Relaxed structures: Hf3Ti2Se9Te

One point defect at a time was put into Hf3Ti2Se9Te: Te-on-Ti antisite (next to 6 Se); Hf vacancy (site 1 of 3). The perfect cell has 45 atoms. Its lattice was held, and the atoms relaxed.

A neutral Te-on-Ti antisite (next to 6 Se) in Hf3Ti2Se9Te (P3m1), 45-atom cell, relaxed in r2SCAN+D3(BJ):
{"group": "P31m", "cell": {"a": 6.402, "c": 31.033}, "sites": [["Hf", "1a", 0, 0, 0.2018], ["Hf", "1a", 0, 0, 0.4023], ["Hf", "1a", 0, 0, 0.6027], ["Hf", "2b", "1/3", "2/3", 0.2018], ["Hf", "2b", "1/3", "2/3", 0.4023], ["Hf", "2b", "1/3", "2/3", 0.6027], ["Se", "3c", 0, 0.3333, 0.5518], ["Se", "3c", 0, 0.3333, 0.3514], ["Se", "3c", 0, 0.3333, 0.1509], ["Se", "3c", 0, 0.3334, 0.9446], ["Se", "3c", 0, 0.3538, 0.7509], ["Se", "3c", 0, 0.645, 0.8489], ["Se", "3c", 0, 0.6666, 0.6536], ["Se", "3c", 0, 0.6667, 0.4532], ["Se", "3c", 0, 0.6667, 0.2527], ["Te", "1a", 0, 0, 0.8002], ["Te", "3c", 0, 0.6667, 0.0468], ["Ti", "1a", 0, 0, 0.9888], ["Ti", "2b", "1/3", "2/3", 0.7996], ["Ti", "2b", "1/3", "2/3", 0.9888]]}

A neutral Te-on-Ti antisite (next to 6 Se) in Hf3Ti2Se9Te (P3m1), 45-atom cell, relaxed in rVV10:
{"group": "P31m", "cell": {"a": 6.476, "c": 31.067}, "sites": [["Hf", "1a", 0, 0, 0.2022], ["Hf", "1a", 0, 0, 0.4023], ["Hf", "1a", 0, 0, 0.6023], ["Hf", "2b", "1/3", "2/3", 0.2022], ["Hf", "2b", "1/3", "2/3", 0.4023], ["Hf", "2b", "1/3", "2/3", 0.6024], ["Se", "3c", 0, 0.3333, 0.5506], ["Se", "3c", 0, 0.3333, 0.3505], ["Se", "3c", 0, 0.3333, 0.1503], ["Se", "3c", 0, 0.3334, 0.9441], ["Se", "3c", 0, 0.3568, 0.7493], ["Se", "3c", 0, 0.6406, 0.8497], ["Se", "3c", 0, 0.6667, 0.4541], ["Se", "3c", 0, 0.6667, 0.254], ["Se", "3c", 0, 0.6667, 0.6543], ["Te", "1a", 0, 0, 0.8008], ["Te", "3c", 0, 0.6667, 0.048], ["Ti", "1a", 0, 0, 0.9889], ["Ti", "2b", "1/3", "2/3", 0.7986], ["Ti", "2b", "1/3", "2/3", 0.9889]]}

A neutral Hf vacancy (site 1 of 3) in Hf3Ti2Se9Te (P3m1), 45-atom cell, relaxed in r2SCAN+D3(BJ):
{"group": "P31m", "cell": {"a": 6.402, "c": 31.033}, "sites": [["Hf", "1a", 0, 0, 0.3965], ["Hf", "1a", 0, 0, 0.6031], ["Hf", "2b", "1/3", "2/3", 0.1966], ["Hf", "2b", "1/3", "2/3", 0.3967], ["Hf", "2b", "1/3", "2/3", 0.6031], ["Se", "3c", 0, 0.3297, 0.1468], ["Se", "3c", 0, 0.3327, 0.9509], ["Se", "3c", 0, 0.3333, 0.7569], ["Se", "3c", 0, 0.3333, 0.5521], ["Se", "3c", 0, 0.3337, 0.3457], ["Se", "3c", 0, 0.6666, 0.8509], ["Se", "3c", 0, 0.6667, 0.6543], ["Se", "3c", 0, 0.6669, 0.4479], ["Se", "3c", 0, 0.6729, 0.2442], ["Te", "3c", 0, 0.665, 0.0533], ["Ti", "1a", 0, 0, 0.8037], ["Ti", "1a", 0, 0, 0.9953], ["Ti", "2b", "1/3", "2/3", 0.8037], ["Ti", "2b", "1/3", "2/3", 0.9951]]}

A neutral Hf vacancy (site 1 of 3) in Hf3Ti2Se9Te (P3m1), 45-atom cell, relaxed in rVV10:
{"group": "P31m", "cell": {"a": 6.476, "c": 31.067}, "sites": [["Hf", "1a", 0, 0, 0.3976], ["Hf", "1a", 0, 0, 0.6027], ["Hf", "2b", "1/3", "2/3", 0.1985], ["Hf", "2b", "1/3", "2/3", 0.3977], ["Hf", "2b", "1/3", "2/3", 0.6027], ["Se", "3c", 0, 0.3296, 0.1475], ["Se", "3c", 0, 0.3327, 0.9491], ["Se", "3c", 0, 0.3333, 0.7548], ["Se", "3c", 0, 0.3333, 0.5508], ["Se", "3c", 0, 0.3338, 0.3457], ["Se", "3c", 0, 0.6666, 0.8507], ["Se", "3c", 0, 0.6667, 0.6548], ["Se", "3c", 0, 0.667, 0.4499], ["Se", "3c", 0, 0.6744, 0.2469], ["Te", "3c", 0, 0.665, 0.0532], ["Ti", "1a", 0, 0, 0.8025], ["Ti", "1a", 0, 0, 0.994], ["Ti", "2b", "1/3", "2/3", 0.8025], ["Ti", "2b", "1/3", "2/3", 0.994]]}
